Computed properties of C10H18Br2N4O2Sn (P-1)

C10H18Br2N4O2Sn was built from C10H18Br2N4S2Sn (P-1) by replacing S by O.

Structure relaxed by r2SCAN+D3(BJ) in our DFT code. Also run on that structure: the hybrid HSE06+D3(BJ) (our DFT code).

Computing times, on virtual CPUs of a shared AMD EPYC server
Method | k-points | One run
r2SCAN+D3(BJ) (our DFT code) | 3×3×3 | 74 s on 1 CPU
r2SCAN+D3(BJ) (VASP) | 3×3×3 | not given
r2SCAN+D3(BJ) (our DFT code, second run) | 3×3×3 | 34 s on 1 CPU
HSE12 (VASP) | 2×2×2 | not given
HSE06+D3(BJ) (our DFT code) | 3×3×3 | 98 s on 2 CPUs
HSE06+BSE (VASP) | 4×3×3 | not given
One run is the wall time to compute the 37-atom cell from scratch, at fixed geometry with those k-points, plus any analysis of its bands, orbitals and charges, which differs between methods. Semilocal runs correct the energies, forces and stresses of HSE06+D3(BJ) (our DFT code) for a coarse k-mesh, and a single run's time leaves them out. The time of a method with +BSE in its name includes its semilocal bands and screening, but not the run whose gap it borrows.

An atom moved by 1.3 Å as the cell relaxed, so its bonds may not be those that it was built with. The cell's proportions changed by 55% as it relaxed. The formation energy's elemental references include the Br2 molecule and diamond-cubic C. The HSE06+D3(BJ) k-mesh is coarse, which can put its gap about 0.05 eV off.

Triclinic, P-1 (No. 2), with a = 6.966 Å, b = 7.423 Å, c = 8.319 Å, α = 82.0°, β = 76.9°, γ = 75.5°
H 2i (0.222, 0.209, 0.072), 2i (0.073, 0.338, 0.932), 2i (0.570, 0.701, 0.208), 2i (0.481, 0.056, 0.843), 2i (0.327, 0.157, 0.698), 2i (0.339, 0.345, 0.395), 2i (0.208, 0.525, 0.684), 2i (0.947, 0.140, 0.405), 2i (0.255, 0.603, 0.166)
C 2i (0.180, 0.207, 0.953), 2i (0.365, 0.177, 0.814), 2i (0.118, 0.785, 0.349), 2i (0.260, 0.486, 0.418), 2i (0.197, 0.573, 0.558)
N 2i (0.109, 0.758, 0.515), 2i (0.208, 0.617, 0.290)
O 2i (0.055, 0.940, 0.269)
Br 2i (0.670, 0.278, 0.112)
Sn 1a (0, 0, 0)

Band gap (eV): r2SCAN+D3(BJ) gives 4.10, HSE06+D3(BJ) gives 4.88
Formation energy (eV/atom): r2SCAN+D3(BJ) gives −0.327
Volume per atom (Å³): r2SCAN+D3(BJ) gives 10.92
Harmonic-mean electron mass (m_e): r2SCAN+D3(BJ) gives 2.208, HSE06+D3(BJ) gives 1.988

In r2SCAN+D3(BJ) the gap is direct; the valence edge is mainly C p; the conduction edge is mainly C p and Sn s. The machine-learned potential MACE-MPA-0+D3(BJ) has no result, as it relaxes the crystal to another structure. Excitons were added by the Bethe-Salpeter equation (HSE06+BSE, in VASP), on r2SCAN bands moved rigidly to the gap of HSE06+D3(BJ). In tests, such excitons' binding energies lay 10 to 90% above those of published calculations. The ions are held still. In a polar crystal their screening weakens the real binding, at times severalfold if it is well under 1 eV. The equation's k-mesh and limited bands can put its refractive index 5% off, or 10% near the absorption edge. HSE06's gap is often 1 to 3 eV too narrow in a wide-gap crystal, and about 1 eV in a thin film, which puts the excitons too low by as much, and an index up to 15% too high. In HSE06+BSE, the lowest direct exciton's binding energy is 1.10 eV, the lowest bright exciton's energy is 3.78 eV and the mean refractive index at 589 nm is 1.83. The binding energy counts from the smallest direct gap, and that exciton is bright.